Fe4AuC2P (I4/mcm)

The starting structure is that of Fe4CoB2P (I4/mcm), with Co replaced by Au, and B replaced by C.

VASP relaxed the atoms and the lattice in PBE, with PBE PAW potentials (C, P, Fe_pv, Au), a 520 eV cutoff, Gaussian smearing of 0.1 eV and 7×7×7 k-points along the computed cell's own vectors. The spins are collinear and spin–orbit coupling is left out, so no moment has an orbital part. An atom's moment is the part within a sphere round it, so the atoms' moments needn't add up to the cell's. In a test, such moments on V to Ni lay typically 0.2 to 0.4 μB from measured ordered moments. In a test, a search of spin orders like the one below ended with antiparallel spins for three in four known antiferromagnets, and with parallel ones for seven in eight ferromagnets.

Computing times, on virtual CPUs of a shared Intel Xeon server
Method | k-points | Work | Runs | Total CPU time
PBE (VASP) | 7×7×7 | 1 cell of 16 atoms, relaxed | 5 | 3.5 h
A total includes any relaxation, mostly from another method's geometry, and further runs for band edges, spin states, other properties or references, whose cells and meshes can differ.

A machine-learned potential finds that the relaxed structure, once disturbed, distorts and gains about 260 meV per atom or more. The PBE formation energy is against the pure elements, each relaxed by the same method, and has no fitted corrections. In a test on known compounds, such values lay typically 0.05 eV per atom from measured enthalpies, and over 0.18 in one case of ten.

The crystal is tetragonal, I4/mcm (No. 140), with a = 5.316 Å, c = 12.184 Å. These and the sites are of the conventional cell, and the computed one has 16 atoms.

Element | Site | Position | Spin moment in PBE (μB)
C | 8h | 0.0924, 0.4076, 0 | 0.01
P | 4a | 0, 0, 1/4 | −0.08
Fe | 16l | 0.3350, 0.1650, 0.1569 | 2.17
Au | 4c | 0, 0, 0 | −0.02

Property | Method and value
Net spin moment of the 16-atom cell | PBE gives 16.92 μB
Formation energy | PBE gives 0.433 eV/atom
Volume | PBE gives 10.76 Å³ per atom

In PBE the state given has parallel spins, and no gap or one of under 0.1 eV. Its spins started with sizes of 3 μB on Fe. The crystal was first relaxed from a start with parallel spins, and two other patterns of signs were then tried at that geometry. The first state is the one given. The nearest other had antiparallel spins that don't cancel, with a net moment of 13.14 μB for this cell, and lay 54 meV per atom of Fe above it. An order that wasn't tried may lie lower. The relaxation kept the symmetry of the atoms and their starting spins. Any distortions of under 0.02 Å were then averaged out.

As the formation energy is positive, the crystal is unstable against its elements in this method.